Relaxed structures: Hf3TiN4

Biaxial strain was applied to Hf3TiN4 in the (100) plane. Positive strain is tensile. Indices refer to the conventional cell of the ordered crystal (Cmmm). On the cubic axes of the simpler crystal in which Ti and Hf aren't told apart, (100) is of the type {110}. The atoms and the rest of the lattice relaxed, so that the only stress is the imposed one.

Hf3TiN4 (Cmmm), relaxed in r2SCAN (VASP):
{"group": "Cmmm", "cell": {"a": 6.292, "b": 8.916, "c": 3.159}, "sites": [["Hf", "2c", 0, 0.5, 0.5], ["Hf", "4e", 0.25, 0.25, 0], ["N", "4g", 0.2479, 0, 0], ["N", "4j", 0, 0.2493, 0.5], ["Ti", "2d", 0, 0, 0.5]]}

Hf3TiN4 (Cmmm), -2% biaxial strain in the (100) plane, relaxed in r2SCAN (VASP):
{"group": "Cmmm", "cell": {"a": 6.381, "b": 8.737, "c": 3.096}, "sites": [["Hf", "2c", 0, 0.5, 0.5], ["Hf", "4e", 0.25, 0.25, 0], ["N", "4g", 0.2473, 0, 0], ["N", "4j", 0, 0.248, 0.5], ["Ti", "2d", 0, 0, 0.5]]}

Hf3TiN4 (Cmmm), -2% biaxial strain in the (100) plane, relaxed in PBE (VASP):
{"group": "Cmmm", "cell": {"a": 6.41, "b": 8.775, "c": 3.109}, "sites": [["Hf", "2c", 0, 0.5, 0.5], ["Hf", "4e", 0.25, 0.25, 0], ["N", "4g", 0.2463, 0, 0], ["N", "4j", 0, 0.2474, 0.5], ["Ti", "2d", 0, 0, 0.5]]}

Hf3TiN4 (Cmmm), -1% biaxial strain in the (100) plane, relaxed in r2SCAN (VASP):
{"group": "Cmmm", "cell": {"a": 6.335, "b": 8.827, "c": 3.127}, "sites": [["Hf", "2c", 0, 0.5, 0.5], ["Hf", "4e", 0.25, 0.25, 0], ["N", "4g", 0.2476, 0, 0], ["N", "4j", 0, 0.2487, 0.5], ["Ti", "2d", 0, 0, 0.5]]}

Hf3TiN4 (Cmmm), -1% biaxial strain in the (100) plane, relaxed in PBE (VASP):
{"group": "Cmmm", "cell": {"a": 6.364, "b": 8.865, "c": 3.141}, "sites": [["Hf", "2c", 0, 0.5, 0.5], ["Hf", "4e", 0.25, 0.25, 0], ["N", "4g", 0.2466, 0, 0], ["N", "4j", 0, 0.2481, 0.5], ["Ti", "2d", 0, 0, 0.5]]}

Hf3TiN4 (Cmmm), +1% biaxial strain in the (100) plane, relaxed in r2SCAN (VASP):
{"group": "Cmmm", "cell": {"a": 6.251, "b": 9.005, "c": 3.19}, "sites": [["Hf", "2c", 0, 0.5, 0.5], ["Hf", "4e", 0.25, 0.25, 0], ["N", "4g", 0.2483, 0, 0], ["N", "4j", 0, 0.25, 0.5], ["Ti", "2d", 0, 0, 0.5]]}

Hf3TiN4 (Cmmm), +1% biaxial strain in the (100) plane, relaxed in PBE (VASP):
{"group": "Cmmm", "cell": {"a": 6.279, "b": 9.044, "c": 3.204}, "sites": [["Hf", "2c", 0, 0.5, 0.5], ["Hf", "4e", 0.25, 0.25, 0], ["N", "4g", 0.2473, 0, 0], ["N", "4j", 0, 0.2494, 0.5], ["Ti", "2d", 0, 0, 0.5]]}

Hf3TiN4 (Cmmm), +2% biaxial strain in the (100) plane, relaxed in r2SCAN (VASP):
{"group": "Cmmm", "cell": {"a": 6.213, "b": 9.094, "c": 3.222}, "sites": [["Hf", "2c", 0, 0.5, 0.5], ["Hf", "4e", 0.25, 0.25, 0], ["N", "4g", 0.2487, 0, 0], ["N", "4j", 0, 0.2506, 0.5], ["Ti", "2d", 0, 0, 0.5]]}

Hf3TiN4 (Cmmm), +2% biaxial strain in the (100) plane, relaxed in PBE (VASP):
{"group": "Cmmm", "cell": {"a": 6.24, "b": 9.134, "c": 3.236}, "sites": [["Hf", "2c", 0, 0.5, 0.5], ["Hf", "4e", 0.25, 0.25, 0], ["N", "4g", 0.2477, 0, 0], ["N", "4j", 0, 0.25, 0.5], ["Ti", "2d", 0, 0, 0.5]]}

Hf3TiN4 (Cmmm), +2% biaxial strain in the (100) plane, other dimensions held, relaxed in r2SCAN (VASP):
{"group": "Cmmm", "cell": {"a": 6.292, "b": 9.094, "c": 3.222}, "sites": [["Hf", "2c", 0, 0.5, 0.5], ["Hf", "4e", 0.25, 0.25, 0], ["N", "4g", 0.2495, 0, 0], ["N", "4j", 0, 0.2507, 0.5], ["Ti", "2d", 0, 0, 0.5]]}

Hf3TiN4 (Cmmm), +2% biaxial strain in the (100) plane, other dimensions held, relaxed in PBE (VASP):
{"group": "Cmmm", "cell": {"a": 6.32, "b": 9.134, "c": 3.236}, "sites": [["Hf", "2c", 0, 0.5, 0.5], ["Hf", "4e", 0.25, 0.25, 0], ["N", "4g", 0.2484, 0, 0], ["N", "4j", 0, 0.2501, 0.5], ["Ti", "2d", 0, 0, 0.5]]}
